Magnetic moments of Tb2CrGa6Ge2 (P4/mmm)

The starting structure is that of Tm2FeGa8 (P4/mmm), with Tm replaced by Tb, Fe replaced by Cr, and the Ga on one of its sites replaced by Ge.

VASP relaxed the atoms and the lattice in PBE, with PBE PAW potentials (Cr_pv, Ga_d, Ge_d, Tb_3), a 520 eV cutoff, Gaussian smearing of 0.1 eV and 6×6×2 k-points along the computed cell's own vectors. The spins are collinear and spin–orbit coupling is left out, so no moment has an orbital part. An atom's moment is the part within a sphere round it, so the atoms' moments needn't add up to the cell's. In a test, such moments on V to Ni lay typically 0.2 to 0.4 μB from measured ordered moments. In a test, a search of spin orders like the one below ended with antiparallel spins for three in four known antiferromagnets, and with parallel ones for seven in eight ferromagnets.

Computing times, on virtual CPUs of a shared Intel Xeon server
Method | k-points | Work | Runs | Total CPU time
PBE (VASP) | 6×6×2 | 1 cell of 11 atoms, relaxed | 7 | 7.6 h
A total includes any relaxation, mostly from another method's geometry, and further runs for band edges, spin states, other properties or references, whose cells and meshes can differ.

The 4f electrons of Tb are frozen in the core, as in Tb³⁺, so no computed moment includes theirs. By Hund's rules the free ion has 9 μB, from spin and orbit together, and a crystal's field can lower that. The PBE formation energy is against the pure elements, each relaxed by the same method, and has no fitted corrections. In a test on known compounds, such values lay typically 0.05 eV per atom from measured enthalpies, and over 0.18 in one case of ten. It doesn't show whether the crystal is stable against other compounds.

Property | Method and value
Net spin moment of the 11-atom cell, without the 4f electrons of Tb | PBE gives 2.16 μB
Formation energy | PBE gives −0.369 eV/atom
Volume | PBE gives 19.15 Å³ per atom

In PBE the state given has parallel spins, and no gap or one of under 0.1 eV. Its spins started with sizes of 3 μB on Cr. The crystal was first relaxed from a start with parallel spins, and two other patterns of signs were then tried at that geometry. The first state is the one given. The nearest other had antiparallel spins that cancel, and lay 54 meV per atom of Cr above it. An order that wasn't tried may lie lower. The relaxation kept the symmetry of the atoms and their starting spins. Any distortions of under 0.02 Å were then averaged out.

The crystal is tetragonal (P4/mmm). Its 11-atom cell in JSON:
{"lattice_angstrom": [[4.2631, 0.0, 0.0], [0.0, 4.2631, 0.0], [0.0, 0.0, 11.5904]], "species": ["Cr", "Ga", "Ga", "Ga", "Ga", "Ga", "Ga", "Ge", "Ge", "Tb", "Tb"], "fractional": [[0.5, 0.5, 0.0], [0.0, 0.5, 0.8813], [0.0, 0.5, 0.1187], [0.5, 0.0, 0.8813], [0.5, 0.0, 0.1187], [0.5, 0.0, 0.5], [0.0, 0.5, 0.5], [0.0, 0.0, 0.3106], [0.0, 0.0, 0.6894], [0.5, 0.5, 0.6932], [0.5, 0.5, 0.3068]]}

Spin moments in μB, without the 4f electrons of Tb, in the same order of atoms:
PBE: 2.22 −0.02 −0.02 −0.02 −0.02 0.00 0.00 0.00 0.00 −0.02 −0.02